Relaxed structures: CsVMo2O8

The outermost plane of Mo on both faces of a (10-10) film of CsVMo2O8 was replaced by Cr or W. The film has 36 atoms in its cell. They relaxed, at the in-plane lattice that an earlier step gave it.

A (10-10) film of CsVMo2O8, about 15 Å thick, spin-polarized, relaxed in PBEsol:
36
Lattice="5.6677 0 0 0 7.9653 0 0 0 26.0954" pbc="T T F"
Mo 0 2.3 6.667
O 0 0.601 6.849
O 2.834 5.379 6.787
O 1.528 3.041 7.157
O 4.14 3.041 7.157
V 2.834 4.269 7.93
Cs 2.834 0.025 8.307
O 1.461 5.089 9.035
O 4.206 5.089 9.035
O 2.834 2.794 9.618
O 0 7.421 9.777
Mo 0 5.696 9.853
Mo 2.834 2.351 11.324
O 2.834 0.619 11.396
O 0 5.254 11.58
O 1.363 2.952 12.16
O 4.304 2.952 12.16
Cs 0 0 13.048
V 0 3.983 13.048
O 1.363 5.013 13.936
O 4.304 5.013 13.936
O 0 2.711 14.515
O 2.834 7.346 14.699
Mo 2.834 5.614 14.771
Mo 0 2.269 16.242
O 0 0.544 16.319
O 2.834 5.172 16.478
O 1.461 2.876 17.06
O 4.206 2.876 17.06
Cs 2.834 7.94 17.789
V 2.834 3.696 18.165
O 1.528 4.924 18.939
O 4.14 4.924 18.939
O 0 7.364 19.246
O 2.834 2.586 19.308
Mo 0 5.665 19.428

A (10-10) film of CsVMo2O8, about 15 Å thick, spin-polarized, relaxed in r2SCAN:
36
Lattice="5.6677 0 0 0 7.9653 0 0 0 26.0954" pbc="T T F"
O 0 0.542 6.639
Mo 0 2.248 6.571
O 2.834 5.262 6.718
O 1.509 2.942 7.137
O 4.158 2.942 7.137
V 2.834 4.224 7.924
Cs 2.834 7.957 8.223
O 1.458 5.096 9.009
O 4.209 5.096 9.009
O 2.834 2.772 9.593
O 0 7.436 9.714
Mo 0 5.713 9.821
Mo 2.834 2.325 11.302
O 2.834 0.598 11.368
O 0 5.288 11.539
O 1.367 2.921 12.133
O 4.3 2.921 12.133
Cs 0 0 13.048
V 0 3.983 13.048
O 1.367 5.044 13.963
O 4.3 5.044 13.963
O 0 2.677 14.556
O 2.834 7.367 14.727
Mo 2.834 5.64 14.793
Mo 0 2.253 16.275
O 0 0.529 16.381
O 2.834 5.193 16.502
O 1.458 2.869 17.086
O 4.209 2.869 17.086
Cs 2.834 0.008 17.873
V 2.834 3.742 18.172
O 1.509 5.023 18.958
O 4.158 5.023 18.958
O 2.834 2.703 19.378
Mo 0 5.718 19.525
O 0 7.423 19.456

A (10-10) film of CsVMo2O8, about 15 Å thick, with Cr for the outermost Mo, spin-polarized, relaxed in PBEsol:
36
Lattice="5.6677 0 0 0 7.9653 0 0 0 25.7658" pbc="T T F"
O 2.834 5.463 6.618
Cr 0 2.386 6.831
O 0 0.798 6.951
O 1.491 3.191 7.032
O 4.177 3.191 7.032
V 2.834 4.273 7.675
Cs 2.834 0.08 8.097
O 1.474 5.133 8.867
O 4.193 5.133 8.867
O 2.834 2.823 9.498
Mo 0 5.699 9.68
O 0 7.423 9.676
O 2.834 0.621 11.233
Mo 2.834 2.351 11.183
O 0 5.205 11.404
O 1.356 2.934 12.032
O 4.312 2.934 12.032
Cs 0 0 12.883
V 0 3.983 12.883
O 1.356 5.031 13.733
O 4.312 5.031 13.733
O 0 2.76 14.361
O 2.834 7.344 14.532
Mo 2.834 5.615 14.583
O 0 0.543 16.09
Mo 0 2.267 16.086
O 2.834 5.142 16.268
O 1.474 2.832 16.899
O 4.193 2.832 16.899
Cs 2.834 7.885 17.669
V 2.834 3.692 18.091
O 1.491 4.775 18.734
O 4.177 4.775 18.734
O 0 7.167 18.815
Cr 0 5.579 18.935
O 2.834 2.503 19.148

A (10-10) film of CsVMo2O8, about 15 Å thick, with Cr for the outermost Mo, spin-polarized, relaxed in r2SCAN:
36
Lattice="5.6677 0 0 0 7.9653 0 0 0 25.7658" pbc="T T F"
O 2.834 5.389 6.556
O 0 0.723 6.791
Cr 0 2.311 6.822
O 1.497 3.147 7.03
O 4.171 3.147 7.03
V 2.834 4.227 7.631
Cs 2.834 0.051 8.05
O 1.478 5.129 8.824
O 4.19 5.129 8.824
O 2.834 2.812 9.51
Mo 0 5.691 9.637
O 0 7.412 9.626
O 2.834 0.593 11.218
Mo 2.834 2.32 11.186
O 0 5.191 11.35
O 1.359 2.892 12.042
O 4.309 2.892 12.042
Cs 0 0 12.883
V 0 3.983 12.883
O 1.359 5.073 13.724
O 4.309 5.073 13.724
O 0 2.774 14.415
O 2.834 7.372 14.547
Mo 2.834 5.645 14.579
O 0 0.553 16.14
Mo 0 2.275 16.129
O 2.834 5.153 16.256
O 1.478 2.837 16.941
O 4.19 2.837 16.941
Cs 2.834 7.914 17.716
V 2.834 3.739 18.134
O 1.497 4.818 18.736
O 4.171 4.818 18.736
Cr 0 5.654 18.943
O 0 7.243 18.975
O 2.834 2.576 19.21

A (10-10) film of CsVMo2O8, about 15 Å thick, with W for the outermost Mo, spin-polarized, relaxed in PBEsol:
36
Lattice="5.6677 0 0 0 7.9653 0 0 0 25.7658" pbc="T T F"
W 0 2.298 6.502
O 0 0.577 6.634
O 2.834 5.381 6.622
O 1.534 3.034 6.99
O 4.133 3.034 6.99
V 2.834 4.281 7.77
Cs 2.834 0.033 8.112
O 1.463 5.093 8.873
O 4.205 5.093 8.873
O 2.834 2.795 9.463
O 0 7.422 9.615
Mo 0 5.698 9.689
O 2.834 0.617 11.237
Mo 2.834 2.348 11.165
O 0 5.246 11.416
O 1.362 2.948 12.002
O 4.306 2.948 12.002
Cs 0 0 12.883
V 0 3.983 12.883
O 1.362 5.017 13.764
O 4.306 5.017 13.764
O 0 2.719 14.35
O 2.834 7.348 14.529
Mo 2.834 5.617 14.601
Mo 0 2.267 16.077
O 0 0.544 16.151
O 2.834 5.17 16.303
O 1.463 2.873 16.893
O 4.205 2.873 16.893
Cs 2.834 7.932 17.654
V 2.834 3.684 17.996
O 1.534 4.931 18.775
O 4.133 4.931 18.775
O 2.834 2.584 19.144
O 0 7.388 19.132
W 0 5.668 19.263

A (10-10) film of CsVMo2O8, about 15 Å thick, with W for the outermost Mo, spin-polarized, relaxed in r2SCAN:
36
Lattice="5.6677 0 0 0 7.9653 0 0 0 25.7658" pbc="T T F"
O 0 0.519 6.432
W 0 2.24 6.385
O 2.834 5.248 6.552
O 1.51 2.927 6.97
O 4.158 2.927 6.97
V 2.834 4.22 7.766
Cs 2.834 7.945 8.051
O 1.458 5.094 8.848
O 4.21 5.094 8.848
O 2.834 2.766 9.426
O 0 7.436 9.548
Mo 0 5.713 9.658
Mo 2.834 2.323 11.137
O 2.834 0.597 11.208
O 0 5.291 11.378
O 1.368 2.923 11.965
O 4.3 2.923 11.965
Cs 0 0 12.883
V 0 3.983 12.883
O 1.368 5.042 13.8
O 4.3 5.042 13.8
O 0 2.675 14.388
Mo 2.834 5.642 14.629
O 2.834 7.369 14.558
Mo 0 2.252 16.107
O 0 0.53 16.218
O 2.834 5.199 16.339
O 1.458 2.871 16.918
O 4.21 2.871 16.918
Cs 2.834 0.02 17.714
V 2.834 3.745 18
O 1.51 5.038 18.796
O 4.158 5.038 18.796
O 2.834 2.718 19.214
O 0 7.446 19.334
W 0 5.725 19.381
